Relaxed structures: Sr2NiCu3Si2

Films of Sr2NiCu3Si2 with (11-20) faces were cut to different thicknesses. Each has the bulk's composition, and bare surfaces. The in-plane lattice was held at the bulk's, and all atoms relaxed.

Sr2NiCu3Si2 (P3m1), relaxed in r2SCAN+rVV10:
{"group": "P3m1", "cell": {"a": 4.082, "c": 10.516}, "sites": [["Cu", "1a", 0, 0, 0.2857], ["Cu", "1b", "1/3", "2/3", 0.2153], ["Cu", "1b", "1/3", "2/3", 0.7888], ["Ni", "1a", 0, 0, 0.7192], ["Si", "1c", "2/3", "1/3", 0.2499], ["Si", "1c", "2/3", "1/3", 0.7414], ["Sr", "1a", 0, 0, 0.9984], ["Sr", "1b", "1/3", "2/3", 0.5054]]}

The (11-20) surface of Sr2NiCu3Si2 (P3m1), 4.1 Å film, relaxed in r2SCAN:
16
Lattice="10.5858 0 0 0 7.091 0 0 0 15.0353" pbc="T T F"
Cu 2.227 1.107 6.416
Sr 10.584 3.709 6.375
Sr 5.284 1.104 6.522
Cu 8.353 1.171 6.501
Cu 7.564 3.613 6.503
Ni 2.952 3.534 6.599
Si 7.96 5.941 6.592
Si 2.67 5.82 6.661
Si 2.67 2.275 8.374
Si 7.96 2.395 8.443
Ni 2.952 7.08 8.437
Cu 7.564 0.067 8.533
Sr 5.284 4.65 8.513
Cu 8.353 4.717 8.534
Cu 2.227 4.652 8.619
Sr 10.584 0.164 8.66

The (11-20) surface of Sr2NiCu3Si2 (P3m1), 4.1 Å film, relaxed in PBEsol:
16
Lattice="10.4828 0 0 0 7.0505 0 0 0 15.0353" pbc="T T F"
Cu 2.187 1.103 6.419
Sr 0.004 3.661 6.417
Cu 8.284 1.165 6.499
Cu 7.479 3.589 6.5
Sr 5.229 1.123 6.56
Ni 2.944 3.514 6.595
Si 7.884 5.906 6.592
Si 2.637 5.792 6.655
Si 2.637 2.266 8.38
Si 7.884 2.38 8.443
Ni 2.944 7.039 8.441
Cu 7.479 0.064 8.535
Sr 5.229 4.648 8.475
Cu 8.284 4.69 8.536
Sr 0.004 0.136 8.619
Cu 2.187 4.628 8.616

The (11-20) surface of Sr2NiCu3Si2 (P3m1), 4.1 Å film, relaxed in r2SCAN+rVV10:
16
Lattice="10.5154 0 0 0 7.0705 0 0 0 15.0353" pbc="T T F"
Cu 2.2 1.104 6.421
Sr 10.513 3.697 6.362
Sr 5.249 1.102 6.507
Cu 8.306 1.171 6.505
Cu 7.505 3.601 6.506
Ni 2.942 3.522 6.599
Si 7.908 5.925 6.586
Si 2.653 5.804 6.657
Si 2.653 2.268 8.378
Si 7.908 2.39 8.449
Ni 2.942 7.057 8.436
Cu 7.505 0.066 8.529
Sr 5.249 4.637 8.528
Cu 8.306 4.707 8.53
Cu 2.2 4.639 8.614
Sr 10.513 0.162 8.674

The (11-20) surface of Sr2NiCu3Si2 (P3m1), 6.1 Å film, relaxed in r2SCAN:
24
Lattice="10.5858 0 0 0 7.091 0 0 0 17.0706" pbc="T T F"
Sr 10.552 3.738 6.055
Sr 5.287 1.105 6.282
Cu 8.247 1.206 6.502
Cu 7.643 3.583 6.511
Cu 2.3 1.11 6.554
Si 2.67 5.839 6.6
Si 7.954 5.937 6.558
Ni 2.84 3.514 6.693
Cu 7.458 0.009 8.535
Sr 10.569 0.112 8.535
Si 2.916 2.243 8.535
Si 7.952 2.397 8.535
Cu 2.008 4.721 8.535
Sr 5.277 4.697 8.535
Cu 8.477 4.766 8.535
Ni 3.137 6.994 8.535
Ni 2.84 3.514 10.377
Cu 2.3 1.11 10.517
Si 2.67 5.839 10.47
Si 7.954 5.937 10.512
Cu 8.247 1.206 10.568
Cu 7.643 3.583 10.56
Sr 5.287 1.105 10.789
Sr 10.552 3.738 11.016

The (11-20) surface of Sr2NiCu3Si2 (P3m1), 6.1 Å film, relaxed in PBEsol:
24
Lattice="10.4828 0 0 0 7.0505 0 0 0 17.0706" pbc="T T F"
Sr 10.459 3.67 6.144
Sr 5.231 1.132 6.342
Cu 8.184 1.195 6.506
Cu 7.547 3.562 6.513
Cu 2.261 1.109 6.558
Si 2.651 5.808 6.613
Si 7.874 5.9 6.569
Ni 2.843 3.502 6.679
Cu 7.358 0.01 8.535
Sr 10.464 0.099 8.535
Si 2.863 2.254 8.535
Si 7.877 2.382 8.535
Cu 1.971 4.682 8.535
Sr 5.219 4.672 8.535
Cu 8.423 4.734 8.535
Ni 3.115 6.966 8.535
Ni 2.843 3.502 10.391
Cu 2.261 1.109 10.513
Si 2.651 5.808 10.458
Si 7.874 5.9 10.502
Cu 8.184 1.195 10.565
Cu 7.547 3.562 10.557
Sr 5.231 1.132 10.729
Sr 10.459 3.67 10.927

The (11-20) surface of Sr2NiCu3Si2 (P3m1), 6.1 Å film, relaxed in r2SCAN+rVV10:
24
Lattice="10.5154 0 0 0 7.0705 0 0 0 17.0706" pbc="T T F"
Sr 10.487 3.717 6.055
Sr 5.249 1.108 6.28
Cu 8.201 1.201 6.509
Cu 7.585 3.573 6.518
Cu 2.277 1.11 6.555
Si 2.652 5.823 6.601
Si 7.902 5.919 6.559
Ni 2.831 3.506 6.69
Cu 7.4 0.007 8.535
Sr 10.501 0.113 8.535
Si 2.886 2.242 8.535
Si 7.898 2.389 8.535
Cu 1.991 4.702 8.535
Sr 5.24 4.681 8.535
Cu 8.431 4.752 8.535
Ni 3.113 6.976 8.535
Ni 2.831 3.506 10.38
Cu 2.277 1.11 10.516
Si 2.652 5.823 10.47
Si 7.902 5.919 10.512
Cu 8.201 1.201 10.562
Cu 7.585 3.573 10.553
Sr 5.249 1.108 10.791
Sr 10.487 3.717 11.016

The (11-20) surface of Sr2NiCu3Si2 (P3m1), 8.1 Å film, relaxed in r2SCAN:
32
Lattice="10.5858 0 0 0 7.091 0 0 0 19.1059" pbc="T T F"
Sr 0.061 3.754 6.016
Sr 5.246 1.105 6.279
Cu 2.311 1.125 6.533
Cu 8.25 1.157 6.512
Cu 7.709 3.592 6.522
Si 7.992 5.912 6.538
Si 2.671 5.835 6.624
Ni 2.845 3.541 6.665
Sr 0.002 0.074 8.379
Sr 5.231 4.688 8.403
Si 2.769 2.335 8.522
Si 7.874 2.37 8.489
Cu 2.164 4.724 8.643
Cu 8.358 4.758 8.593
Ni 3.028 7.045 8.563
Cu 7.504 7.077 8.569
Cu 2.164 1.178 10.463
Cu 8.358 1.213 10.513
Ni 3.028 3.5 10.543
Cu 7.504 3.532 10.537
Si 2.769 5.88 10.583
Si 7.874 5.915 10.617
Sr 5.231 1.142 10.703
Sr 0.002 3.62 10.727
Ni 2.845 7.087 12.44
Si 2.671 2.29 12.482
Cu 7.709 0.047 12.584
Si 7.992 2.367 12.568
Cu 2.311 4.67 12.573
Cu 8.25 4.702 12.594
Sr 5.246 4.65 12.827
Sr 0.061 0.208 13.09

The (11-20) surface of Sr2NiCu3Si2 (P3m1), 8.1 Å film, relaxed in PBEsol:
32
Lattice="10.4828 0 0 0 7.0505 0 0 0 19.1059" pbc="T T F"
Sr 0.051 3.704 6.13
Sr 5.199 1.12 6.35
Cu 2.271 1.119 6.539
Cu 8.19 1.155 6.521
Cu 7.595 3.575 6.527
Si 2.643 5.804 6.632
Si 7.911 5.882 6.555
Ni 2.85 3.518 6.664
Sr 0.001 0.062 8.407
Sr 5.183 4.669 8.424
Si 2.753 2.32 8.53
Si 7.796 2.36 8.494
Cu 2.124 4.691 8.639
Cu 8.305 4.729 8.596
Ni 3.014 7.008 8.566
Cu 7.407 7.04 8.575
Cu 2.124 1.166 10.467
Cu 8.305 1.204 10.51
Ni 3.014 3.483 10.54
Cu 7.407 3.515 10.531
Si 2.753 5.845 10.575
Si 7.796 5.885 10.612
Sr 5.183 1.143 10.682
Sr 0.001 3.588 10.699
Ni 2.85 7.043 12.442
Si 2.643 2.278 12.474
Cu 7.595 0.05 12.579
Si 7.911 2.357 12.551
Cu 2.271 4.644 12.567
Cu 8.19 4.68 12.584
Sr 5.199 4.645 12.756
Sr 0.051 0.179 12.976

The (11-20) surface of Sr2NiCu3Si2 (P3m1), 8.1 Å film, relaxed in r2SCAN+rVV10:
32
Lattice="10.5154 0 0 0 7.0705 0 0 0 19.1059" pbc="T T F"
Sr 0.052 3.732 6.031
Sr 5.212 1.105 6.276
Cu 2.287 1.122 6.539
Cu 8.202 1.157 6.518
Cu 7.64 3.583 6.528
Si 7.93 5.899 6.542
Si 2.651 5.82 6.626
Ni 2.835 3.529 6.668
Sr 0.003 0.069 8.393
Sr 5.2 4.676 8.412
Si 2.755 2.326 8.527
Si 7.835 2.366 8.494
Cu 2.144 4.707 8.641
Cu 8.314 4.745 8.592
Ni 3.016 7.025 8.566
Cu 7.447 7.06 8.572
Cu 2.144 1.172 10.465
Cu 8.314 1.21 10.514
Ni 3.016 3.49 10.54
Cu 7.447 3.525 10.534
Si 2.755 5.861 10.579
Si 7.835 5.901 10.612
Sr 5.2 1.141 10.694
Sr 0.003 3.604 10.713
Ni 2.835 7.065 12.438
Si 2.651 2.285 12.479
Cu 7.64 0.048 12.578
Si 7.93 2.363 12.564
Cu 2.287 4.657 12.566
Cu 8.202 4.692 12.588
Sr 5.212 4.64 12.829
Sr 0.052 0.197 13.075

The (11-20) surface of Sr2NiCu3Si2 (P3m1), 10.2 Å film, relaxed in r2SCAN:
40
Lattice="10.5858 0 0 0 7.091 0 0 0 21.1411" pbc="T T F"
Sr 10.582 3.727 5.986
Sr 5.257 1.106 6.182
Cu 8.211 1.171 6.493
Cu 7.669 3.584 6.502
Si 7.924 5.925 6.501
Cu 2.321 1.137 6.565
Si 2.623 5.845 6.642
Ni 2.807 3.532 6.685
Sr 10.582 0.054 8.311
Sr 5.252 4.697 8.337
Si 7.927 2.376 8.509
Cu 8.342 4.757 8.544
Si 2.77 2.328 8.583
Cu 2.178 4.721 8.647
Ni 3.028 7.06 8.588
Cu 7.533 7.09 8.552
Cu 2.235 1.15 10.571
Sr 5.264 1.156 10.571
Cu 8.324 1.197 10.571
Ni 3.024 3.517 10.571
Sr 0.01 3.563 10.571
Cu 7.595 3.564 10.571
Si 2.853 5.888 10.571
Si 8.057 5.931 10.571
Cu 2.178 4.721 12.494
Si 2.77 2.328 12.558
Si 7.927 2.376 12.632
Cu 8.342 4.757 12.597
Ni 3.028 7.06 12.553
Cu 7.533 7.09 12.59
Sr 10.582 0.054 12.83
Sr 5.252 4.697 12.805
Ni 2.807 3.532 14.456
Si 2.623 5.845 14.499
Cu 2.321 1.137 14.576
Cu 8.211 1.171 14.649
Cu 7.669 3.584 14.639
Si 7.924 5.925 14.64
Sr 5.257 1.106 14.959
Sr 10.582 3.727 15.155

The (11-20) surface of Sr2NiCu3Si2 (P3m1), 10.2 Å film, relaxed in PBEsol:
40
Lattice="10.4828 0 0 0 7.0505 0 0 0 21.1411" pbc="T T F"
Sr 0.003 3.679 6.098
Sr 5.207 1.135 6.28
Cu 8.156 1.164 6.505
Cu 7.572 3.56 6.513
Si 7.853 5.889 6.529
Cu 2.276 1.132 6.575
Ni 2.817 3.515 6.688
Si 2.597 5.816 6.654
Sr 10.479 0.049 8.357
Sr 5.202 4.68 8.377
Si 7.842 2.359 8.52
Si 2.75 2.317 8.589
Cu 2.138 4.691 8.649
Cu 8.287 4.723 8.555
Ni 3.01 7.021 8.592
Cu 7.431 7.049 8.56
Cu 2.199 1.142 10.571
Sr 5.213 1.157 10.571
Cu 8.264 1.186 10.571
Sr 0.007 3.532 10.571
Ni 2.998 3.501 10.571
Cu 7.496 3.542 10.571
Si 2.835 5.856 10.571
Si 7.948 5.893 10.571
Cu 2.138 4.691 12.492
Ni 3.01 7.021 12.549
Si 2.75 2.317 12.553
Si 7.842 2.359 12.621
Cu 8.287 4.723 12.586
Cu 7.431 7.049 12.581
Sr 10.479 0.049 12.784
Sr 5.202 4.68 12.764
Ni 2.817 3.515 14.454
Si 2.597 5.816 14.487
Cu 2.276 1.132 14.566
Cu 8.156 1.164 14.636
Cu 7.572 3.56 14.628
Si 7.853 5.889 14.612
Sr 5.207 1.135 14.861
Sr 0.003 3.679 15.043

The (11-20) surface of Sr2NiCu3Si2 (P3m1), 10.2 Å film, relaxed in r2SCAN+rVV10:
40
Lattice="10.5154 0 0 0 7.0705 0 0 0 21.1411" pbc="T T F"
Sr 10.512 3.708 6.002
Sr 5.222 1.108 6.192
Cu 8.167 1.168 6.502
Cu 7.608 3.572 6.511
Si 7.874 5.907 6.508
Cu 2.296 1.136 6.572
Si 2.612 5.831 6.646
Ni 2.801 3.522 6.69
Sr 10.511 0.052 8.332
Sr 5.22 4.685 8.356
Si 7.88 2.368 8.515
Cu 8.297 4.742 8.548
Si 2.752 2.323 8.588
Cu 2.156 4.707 8.648
Ni 3.014 7.041 8.591
Cu 7.472 7.069 8.554
Cu 2.212 1.147 10.571
Sr 5.231 1.154 10.571
Cu 8.277 1.192 10.571
Sr 0.008 3.549 10.571
Ni 3.008 3.509 10.571
Cu 7.532 3.553 10.571
Si 2.823 5.873 10.571
Si 7.985 5.911 10.571
Cu 2.156 4.707 12.494
Si 2.752 2.323 12.554
Si 7.88 2.368 12.626
Cu 8.297 4.742 12.593
Ni 3.014 7.041 12.551
Cu 7.472 7.069 12.587
Sr 10.511 0.052 12.809
Sr 5.22 4.685 12.786
Ni 2.801 3.522 14.451
Si 2.612 5.831 14.495
Cu 2.296 1.136 14.569
Cu 8.167 1.168 14.639
Cu 7.608 3.572 14.63
Si 7.874 5.907 14.633
Sr 5.222 1.108 14.949
Sr 10.512 3.708 15.139
